Computed properties of SnGe5Se2Te4 (Cm)

The starting structure is that of GeTe (R3m), with 1/6 of the Ge replaced by Sn and 1/3 of the Te replaced by Se in one ordered arrangement.

How was it computed?
We optimised the atoms and lattice with plane-wave PBEsol in GPAW, keeping the symmetry. For comparison we relaxed it with the machine-learned potential MACE-MPA-0.

Computing times, on virtual CPUs of a shared server
Method | k-points | One run
PBEsol (GPAW) | 7×7×4 | 4.4 min on 8 CPUs
r2SCAN+rVV10 (VASP) | 7×7×4 | not given
HSE06 (VASP) | 4×4×2 | not given
MACE-MPA-0 | n/a | under 1 s on 1 CPU
One run is the wall time to compute the 12-atom cell from scratch, at fixed geometry with those k-points, plus any analysis of its bands, orbitals and charges, which differs between methods.

Where are the atoms?
data_SnGe5Se2Te4
_symmetry_space_group_name_H-M 'Cm'
_symmetry_Int_Tables_number 8
_cell_length_a 21.373
_cell_length_b 4.129
_cell_length_c 7.33
_cell_angle_alpha 90
_cell_angle_beta 109.17
_cell_angle_gamma 90
loop_
_atom_site_label
_atom_site_fract_x
_atom_site_fract_y
_atom_site_fract_z
Ge1 0.9976 0 0.9892
Ge2 0.67 0 0.0068
Ge3 0.8332 0 0.5223
Ge4 0.1742 0 0.5094
Ge5 0.3283 0 0.976
Se1 0.7459 0 0.7069
Se2 0.4082 0 0.7232
Sn1 0.4948 0 0.5029
Te1 0.0879 0 0.7347
Te2 0.5806 0 0.2138
Te3 0.9069 0 0.1971
Te4 0.2514 0 0.2287

Sn has 1 Se at 2.83 and 5 Te at 2.98 to 3.23 Å.

What does the calculation predict?
Property | Method and value
Formation energy (eV/atom) | PBEsol gives −0.165, MACE-MPA-0 gives −0.171
Bulk modulus (GPa) | MACE-MPA-0 gives 28
Shear modulus (GPa) | MACE-MPA-0 gives 13

What is known of its stability?
The polar vibrations of monochalcogenides of Ge, Sn or Pb are sensitive to the pseudopotential, the basis and, with a narrow gap or none, the k-mesh. Under one functional, two programs can differ on them by tens of cm⁻¹, and even on whether the cell is stable, so a difference between methods needn't come from the functional. At 0 K, local-orbital PBEsol in the program CP2K finds no imaginary vibration at the zone centre.